Relaxed structures: NaO2Br

One point defect at a time was put into NaO2Br: O vacancy (4-fold site); Br vacancy; O interstitial. The perfect cell has 32 atoms. Its lattice was held, and the atoms relaxed.

NaO2Br (P21/c), relaxed in r2SCAN:
{"group": "P2_1/c", "cell": {"a": 4.333, "b": 11.212, "c": 6.323, "beta": 118.11}, "sites": [["Br", "4e", 0.3727, 0.0801, 0.2007], ["Na", "4e", 0.1161, 0.1542, 0.6087], ["O", "4e", 0.2152, 0.5442, 0.2624], ["O", "4e", 0.4578, 0.1954, 0.4061]]}

NaO2Br (P21/c), relaxed in PBEsol:
{"group": "P2_1/c", "cell": {"a": 4.225, "b": 11.345, "c": 6.26, "beta": 117.03}, "sites": [["Br", "4e", 0.3728, 0.081, 0.6898], ["Na", "4e", 0.1198, 0.1533, 0.1066], ["O", "4e", 0.2022, 0.5415, 0.7718], ["O", "4e", 0.4645, 0.1947, 0.8986]]}

NaO2Br (P21/c), relaxed in r2SCAN+rVV10:
{"group": "P2_1/c", "cell": {"a": 4.297, "b": 11.127, "c": 6.193, "beta": 118.57}, "sites": [["Br", "4e", 0.375, 0.0808, 0.7011], ["Na", "4e", 0.1207, 0.1545, 0.1175], ["O", "4e", 0.2096, 0.5463, 0.7653], ["O", "4e", 0.4698, 0.1948, 0.9168]]}

A neutral O vacancy (4-fold site) in NaO2Br (P21/c), 32-atom cell, relaxed in r2SCAN:
31
Lattice="2.9336 0 -5.6011 5.7316 0 5.5313 -4.3326 -11.2121 0.0349" pbc="T T T"
O 1.293 -6.154 -4.321
O 3.113 -0.625 -4.107
Na 1.288 -3.889 -3.458
O -0.645 -7.836 -3.432
O 3.556 -3.409 -2.301
Na 1.636 -7.323 -2.223
Br 2.474 -10.236 -1.652
O -0.131 -10.568 -1.417
Br -1.913 -10.173 -1.444
O 1.625 -5.105 -1.399
Br -1.005 -4.743 -1.167
Br 3.298 -4.689 -1.154
Na 4.109 -1.597 -0.655
Na -0.127 -1.727 -0.6
O 2.264 -8.934 -0.504
O 6.427 -2.166 0.487
O 2.168 -2.179 0.567
Na 0.343 -9.57 0.66
Na 4.233 -9.659 0.832
Br 5.379 -6.608 0.895
Br 0.986 -6.47 1.058
O 2.672 -6.094 1.208
O 4.546 -0.492 1.523
Br 6.227 -0.905 1.675
Br 1.851 -0.944 1.766
Na 2.695 -3.875 2.144
O 0.779 -7.776 2.202
Na 3.015 -7.332 3.171
O 4.941 -3.434 3.239
O 1.196 -10.668 4.232
O 3.053 -5.18 4.166

A neutral O vacancy (4-fold site) in NaO2Br (P21/c), 32-atom cell, relaxed in PBEsol:
31
Lattice="2.8301 0 -5.5838 5.6191 0 5.5614 -4.2246 -11.3452 0.0112" pbc="T T T"
O 1.314 -6.186 -4.369
O 2.951 -0.574 -4.082
O -0.592 -7.92 -3.467
Na 1.22 -3.931 -3.428
Na 1.602 -7.401 -2.24
O 3.402 -3.465 -2.245
Br 2.429 -10.348 -1.708
O -0.054 -10.776 -1.481
Br -1.844 -10.335 -1.507
O 1.493 -5.201 -1.33
Br -1.021 -4.778 -1.105
Br 3.18 -4.75 -1.089
Na -0.134 -1.722 -0.587
Na 4.017 -1.641 -0.585
O 2.221 -9.046 -0.548
Na 0.343 -9.713 0.636
O 2.084 -2.206 0.623
O 6.234 -2.176 0.587
Na 4.159 -9.744 0.813
Br 5.273 -6.675 0.885
Br 0.995 -6.575 0.987
O 2.692 -6.161 1.171
O 4.381 -0.458 1.622
Br 1.784 -0.964 1.835
Br 6.082 -0.893 1.769
O 0.804 -7.878 2.147
Na 2.614 -3.937 2.159
Na 2.97 -7.402 3.172
O 4.788 -3.477 3.312
O 1.267 -10.793 4.198
O 2.915 -5.261 4.234

A neutral O vacancy (4-fold site) in NaO2Br (P21/c), 32-atom cell, relaxed in r2SCAN+rVV10:
31
Lattice="2.9139 0 -5.4642 5.6801 0 5.3894 -4.297 -11.1275 0.0374" pbc="T T T"
O 1.322 -6.128 -4.236
O 3.058 -0.65 -3.986
Na 1.296 -3.853 -3.417
O -0.603 -7.775 -3.285
O 3.51 -3.392 -2.305
Na 1.616 -7.271 -2.127
Br 2.456 -10.158 -1.608
O -0.11 -10.479 -1.403
Br -1.892 -10.085 -1.395
O 1.589 -5.048 -1.344
Br -1.004 -4.694 -1.132
Br 3.274 -4.653 -1.135
Na 4.087 -1.6 -0.686
Na -0.115 -1.72 -0.628
O 2.254 -8.874 -0.44
O 6.346 -2.14 0.414
O 2.128 -2.154 0.489
Na 0.315 -9.488 0.686
Na 4.201 -9.585 0.859
Br 5.34 -6.558 0.882
Br 0.998 -6.43 1.033
O 2.693 -6.077 1.171
O 4.469 -0.506 1.495
Br 6.158 -0.9 1.626
Br 1.828 -0.94 1.714
Na 2.681 -3.841 2.04
O 0.788 -7.71 2.205
O 4.886 -3.413 3.101
Na 2.991 -7.283 3.154
O 1.209 -10.569 4.114
O 2.992 -5.107 4.079

A neutral Br vacancy in NaO2Br (P21/c), 32-atom cell, spin-polarized, relaxed in r2SCAN:
31
Lattice="2.9336 0 -5.6011 5.7316 0 5.5313 -4.3326 -11.2121 0.0349" pbc="T T T"
O 1.08 -6.073 -4.297
O 3.282 -0.58 -4.053
O -0.593 -7.824 -3.332
Na 1.233 -3.816 -3.263
O 3.572 -3.501 -2.298
Na 1.658 -7.008 -2.225
Br 2.439 -10.102 -1.796
O 1.095 -10.981 -1.373
O 5.196 -5.422 -1.365
O 1.538 -4.955 -1.261
Br 3.394 -4.83 -1.162
Br -1.055 -4.561 -1.014
O 2.297 -8.799 -0.748
Na 4.405 -1.949 -0.623
Na -0.109 -1.944 -0.506
O -2.734 -8.113 -0.146
Na 0.26 -9.472 0.417
O 2.256 -2.182 0.42
O 6.49 -2.115 0.647
Na 4.392 -9.698 0.717
Br 5.426 -6.882 0.809
Br 0.987 -6.494 0.933
O 2.69 -6.302 1.165
O 4.636 -0.288 1.479
Br 2.022 -1.015 1.678
Br 6.299 -0.762 1.707
O 0.617 -7.83 2.041
Na 2.692 -4.051 2.222
Na 2.941 -7.295 3.209
O 4.825 -3.367 3.171
O 0.835 -10.88 4.402

A neutral Br vacancy in NaO2Br (P21/c), 32-atom cell, spin-polarized, relaxed in PBEsol:
31
Lattice="2.8301 0 -5.5838 5.6191 0 5.5614 -4.2246 -11.3452 0.0112" pbc="T T T"
O 1.085 -6.099 -4.341
O 3.101 -0.527 -3.997
O -0.546 -7.908 -3.381
Na 1.175 -3.877 -3.203
Na 1.588 -7.108 -2.261
O 3.458 -3.612 -2.238
Br 2.409 -10.213 -1.832
O 1.077 -11.134 -1.41
O 1.39 -5.08 -1.16
Br 3.286 -4.954 -1.1
Br -1.074 -4.583 -0.903
O 2.235 -8.911 -0.77
Na 4.27 -2.004 -0.61
Na -0.14 -1.911 -0.5
O -2.564 -8.2 -0.217
Na 0.22 -9.566 0.404
O 2.163 -2.197 0.486
Na 4.33 -9.782 0.714
O 6.282 -2.161 0.729
Br 5.329 -6.958 0.767
Br 0.976 -6.571 0.85
O 2.69 -6.354 1.12
O 4.468 -0.253 1.541
Br 1.946 -1.017 1.745
Br 6.14 -0.768 1.757
O 0.641 -7.905 2.003
Na 2.644 -4.121 2.221
Na 2.858 -7.409 3.158
O 4.699 -3.41 3.306
O 2.292 -5.541 4.314
O 0.939 -10.964 4.352

A neutral Br vacancy in NaO2Br (P21/c), 32-atom cell, spin-polarized, relaxed in r2SCAN+rVV10:
31
Lattice="2.9139 0 -5.4642 5.6801 0 5.3894 -4.297 -11.1275 0.0374" pbc="T T T"
O 1.093 -6.011 -4.163
O 3.239 -0.61 -3.853
O -0.548 -7.78 -3.168
Na 1.244 -3.776 -3.208
O 3.538 -3.493 -2.286
Na 1.656 -6.929 -2.1
Br 2.459 -9.983 -1.752
O 1.097 -10.851 -1.362
O 1.489 -4.855 -1.15
Br 3.37 -4.787 -1.11
Br -1.081 -4.539 -1.022
O 2.336 -8.718 -0.657
Na 4.346 -1.893 -0.678
Na -0.088 -1.947 -0.522
O -2.65 -8.094 -0.108
Na 0.17 -9.361 0.365
O 2.206 -2.148 0.358
O 6.425 -2.088 0.569
Na 4.354 -9.649 0.765
Br 5.403 -6.854 0.815
Br 0.971 -6.431 0.899
O 2.69 -6.305 1.095
O 4.564 -0.278 1.412
Br 2.016 -1.001 1.645
Br 6.225 -0.757 1.653
O 0.607 -7.765 2.02
Na 2.651 -4.031 2.068
O 4.764 -3.358 3.017
Na 2.886 -7.31 3.119
O 2.248 -5.416 4.125
O 0.865 -10.797 4.288

A neutral O interstitial in NaO2Br (P21/c), 32-atom cell, relaxed in r2SCAN:
33
Lattice="2.9336 0 -5.6011 5.7316 0 5.5313 -4.3326 -11.2121 0.0349" pbc="T T T"
O 1.314 -6.196 -4.219
O 3.415 -0.489 -4.18
O -0.657 -7.799 -3.251
Na 1.331 -3.992 -3.339
O 3.517 -3.544 -2.291
Na 1.653 -7.372 -2.174
Br -1.944 -10.202 -1.681
Br 2.373 -10.365 -1.566
O -0.276 -10.526 -1.442
O 1.638 -5.213 -1.254
Br 3.306 -4.759 -1.069
Br -0.973 -4.779 -1.004
Na 4.35 -1.664 -0.924
Na -0.193 -1.776 -0.607
O -2.263 -8.981 -0.478
O 2.261 -8.965 -0.529
O 2.211 -1.968 0.18
Na 4.385 -9.417 0.601
Na 0.181 -9.32 0.584
O 6.579 -2.256 0.608
Br 5.343 -6.502 1.148
O 4.717 -0.333 1.073
Br 1.049 -6.483 1.195
Br 2.126 -0.756 1.329
O 2.712 -6.042 1.411
Br 6.179 -0.977 1.712
O 0.825 -7.78 2.342
Na 2.776 -3.833 2.323
O 2.581 -1.529 2.715
O 5.041 -3.512 3.367
Na 3.012 -7.263 3.459
O 1.116 -10.791 4.125
O 3.056 -5.082 4.356

A neutral O interstitial in NaO2Br (P21/c), 32-atom cell, relaxed in PBEsol:
33
Lattice="2.8301 0 -5.5838 5.6191 0 5.5614 -4.2246 -11.3452 0.0112" pbc="T T T"
O 1.346 -6.252 -4.253
O 3.276 -0.453 -4.128
O -0.614 -7.893 -3.292
Na 1.278 -4.065 -3.304
Na 1.633 -7.434 -2.183
O 3.417 -3.602 -2.237
Br -1.927 -10.335 -1.742
Br 2.238 -10.518 -1.599
O -0.274 -10.71 -1.412
O 1.55 -5.293 -1.189
Br 3.227 -4.798 -0.986
Br -0.957 -4.832 -0.929
Na 4.254 -1.699 -0.902
O -2.246 -9.089 -0.559
O 2.196 -9.079 -0.603
Na -0.237 -1.785 -0.547
O 2.145 -1.959 0.182
Na 4.246 -9.53 0.608
Na 0.166 -9.408 0.581
O 6.372 -2.307 0.734
Br 1.083 -6.564 1.125
Br 5.249 -6.594 1.124
O 4.596 -0.284 1.065
Br 2.102 -0.731 1.33
O 2.751 -6.073 1.376
Br 5.929 -1.049 1.858
O 0.88 -7.844 2.302
Na 2.743 -3.87 2.362
O 2.583 -1.514 2.721
Na 2.979 -7.334 3.459
O 4.912 -3.551 3.471
O 1.096 -10.979 4.054
O 2.949 -5.183 4.429

A neutral O interstitial in NaO2Br (P21/c), 32-atom cell, relaxed in r2SCAN+rVV10:
33
Lattice="2.9139 0 -5.4642 5.6801 0 5.3894 -4.297 -11.1275 0.0374" pbc="T T T"
O 1.329 -6.174 -4.148
O 3.353 -0.551 -4.046
Na 1.31 -3.951 -3.326
O -0.63 -7.731 -3.114
O 3.462 -3.501 -2.302
Na 1.625 -7.319 -2.084
Br -1.908 -10.14 -1.627
O -0.226 -10.426 -1.452
Br 2.385 -10.273 -1.515
O 1.59 -5.142 -1.225
Br 3.269 -4.709 -1.071
Br -0.983 -4.733 -0.998
Na 4.326 -1.679 -0.881
Na -0.189 -1.777 -0.643
O 2.266 -8.891 -0.456
O -2.202 -8.94 -0.395
O 2.186 -1.993 0.168
O 6.476 -2.215 0.514
Na 4.358 -9.358 0.649
Na 0.15 -9.222 0.598
Br 5.298 -6.46 1.109
O 4.647 -0.303 1.074
Br 1.046 -6.439 1.162
Br 2.091 -0.769 1.307
O 2.72 -6.024 1.354
Br 6.139 -0.939 1.644
Na 2.739 -3.799 2.183
O 0.826 -7.711 2.338
O 2.597 -1.524 2.684
O 4.971 -3.491 3.204
Na 2.979 -7.22 3.421
O 1.154 -10.685 4.029
O 2.986 -5.014 4.245
